InAgBrI (P3m1)

This crystal was modelled from AuCuBrI (P3m1; itself made from CuI by substitution) by replacing Cu by Ag, then replacing Au by In.

How was it computed?
VASP relaxed the cell in PBE+D3(BJ), with PBE PAW potentials (Br, Ag, In_d, I), a 450 eV cutoff, Gaussian smearing of 0.1 eV.

Computing times, on virtual CPUs of a shared server
Method | k-points | One run
PBE+D3(BJ) (VASP) | 8×8×2 | 3.6 min on 4 CPUs
One run is the wall time to compute the 12-atom cell from scratch, at fixed geometry with those k-points, plus any analysis of its bands, orbitals and charges, which differs between methods.

An atom moved by 1.8 Å as the cell relaxed, so its bonds may not be those that it was built with. A machine-learned potential finds that this structure, once disturbed, distorts and gains at least 118 meV per atom. Spin-orbit coupling is left out of the properties listed below, though the crystal holds I. The formation energy's elemental references include the Br2 molecule and the I2 molecule.

Where are the atoms?
data_InAgBrI
_symmetry_space_group_name_H-M 'P3m1'
_symmetry_Int_Tables_number 156
_cell_length_a 4.621
_cell_length_b 4.621
_cell_length_c 26.191
_cell_angle_alpha 90
_cell_angle_beta 90
_cell_angle_gamma 120
loop_
_atom_site_label
_atom_site_fract_x
_atom_site_fract_y
_atom_site_fract_z
Ag1 0.3333 0.6667 0.0075
Ag2 0 0 0.5205
Ag3 0.6667 0.3333 0.658
Br1 0 0 0.3098
Br2 0.3333 0.6667 0.1993
Br3 0.3333 0.6667 0.5141
I1 0 0 0.6384
I2 0.6667 0.3333 0.8636
I3 0 0 0.9861
In1 0 0 0.7935
In2 0 0 0.1421
In3 0.3333 0.6667 0.3673

What does the calculation predict?
Property | PBE+D3(BJ)
Band gap (eV) | 0.23
Formation energy (eV/atom) | −0.425
Volume per atom (Å³) | 40.37

The PBE+D3(BJ) gap is so narrow that the bands may be crossed or inverted.